Computed properties of La4AgHgCu2Sb8 (I-42m)

This crystal was modelled from La2AgCuSb4 (P-4m2; itself made from LaCuSb2 by substitution) by replacing 50% of the Ag by Hg in an ordered pattern.

How was it computed?
VASP relaxed the cell in PBE, with PBE PAW potentials (Cu, Ag, Sb, La, Hg), a 500 eV cutoff, Gaussian smearing of 0.1 eV. A copy was also relaxed with the machine-learned potential PET-MAD-S 1.6.

Computing times, on virtual CPUs of a shared server
Method | k-points | One run
PBE (VASP) | 5×5×5 | 3.5 min on 16 CPUs
PET-MAD-S 1.6 | n/a | under 1 s on 1 CPU
One run is the wall time to compute the 16-atom cell from scratch, at fixed geometry with those k-points, plus any analysis of its bands, orbitals and charges, which differs between methods.

The density of states is a broadened average over interpolated bands, and can be 20% or more from the value at the Fermi level itself.

Where are the atoms?
{"space_group": "I-42m (No. 121)", "abc_angstrom": [6.293, 6.293, 21.325], "angles": [90, 90, 90], "sites": [["Cu", "4c", 0, 0.5, 0], ["Hg", "2a", 0, 0, 0], ["Ag", "2b", 0, 0, 0.5], ["Sb", "4e", 0, 0, 0.2508], ["Sb", "4d", 0, 0.5, 0.25], ["Sb", "8i", 0.2543, 0.2543, 0.0833], ["La", "8i", 0.2526, 0.2526, 0.37]]}

What is known of its stability?
At 0 K, PET-MAD-S 1.6 finds no imaginary vibration in a supercell of 64 atoms. Its PBE energy of mixing from La2AgCuSb4 and La2HgCuSb4 in the P-4m2 structure is −12 meV/atom.

What does the calculation predict?
Method | Formation energy (eV/atom) | Volume per atom (Å³) | Bulk modulus (GPa) | Density of states within 0.4 eV of E_F (states/eV per atom)
PBE | −0.696 | 26.39 | n/a | 0.21
PET-MAD-S 1.6 | −0.775 | 26.14 | 61 | n/a

It has no band gap in PBE. With 6×6×6 k-points in place of 5×5×5, PBE gives a density of states within 0.4 eV of E_F of 0.24 states/eV per atom.